Crystal record: Ta5As2P3 (P-6m2)

The starting structure is that of TaP (P-6m2), with 2/5 of the P replaced by As in one ordered arrangement.

The DFT code relaxed the cell in r2SCAN, with the DFT code's soft PAW datasets, plane waves to 500 eV, Gaussian smearing of 0.1 eV. A copy was also relaxed with the hybrid HSE06, PBEsol and the machine-learned potential PET-OMat-S.

Computing times, on virtual CPUs of a shared AMD EPYC server
Method | k-points | One run
r2SCAN | 11×11×2 | 73 s on 1 CPU
PBEsol | 11×11×2 | 44 s on 1 CPU
r2SCAN+SOC | 11×11×2 | 2.2 min on 2 CPUs
HSE06 | 10×10×2 | 1.8 min on 6 CPUs
PET-OMat-S | n/a | under 1 s on 1 CPU
One run is the wall time to compute the 10-atom cell from scratch, at fixed geometry with those k-points, plus any analysis of its bands, orbitals and charges, which differs between methods.

The formation energy's elemental references include orthorhombic P. HSE06 tends to make a metal's bands too wide and its moments too large, so a GGA is often nearer to measurement. The density of states is a broadened average over interpolated bands, and can be 20% or more from the value at the Fermi level itself.

Hexagonal, P-6m2 (No. 187), with a = 3.351 Å, c = 16.860 Å
P 2g (0, 0, 0.0978), 1b (0, 0, 1/2)
As 2g (0, 0, 0.2988)
Ta 1e (2/3, 1/3, 0), 2i (2/3, 1/3, 0.1942), 2i (2/3, 1/3, 0.4034)

At 0 K, r2SCAN finds no imaginary vibration in a supercell of 500 atoms.

Property | r2SCAN | HSE06 | PBEsol | PET-OMat-S
Formation energy (eV/atom) | −0.868 | −0.955 | −0.860 | −0.760
Volume per atom (Å³) | 16.40 | 16.24 | 16.06 | 16.55
Bulk modulus (GPa) | n/a | n/a | 204 | 186
Density of states at E_F (states/eV per atom) | 0.14 | 0.11 | 0.14 | n/a
Shear modulus (GPa) | n/a | n/a | 127 | 119
Debye temperature from elasticity (K) | n/a | n/a | 429 | 416
Highest phonon at Γ (cm⁻¹) | n/a | n/a | 400 | 395

It has no band gap in r2SCAN, and the states at the Fermi level are mainly Ta d. It has none in HSE06 either.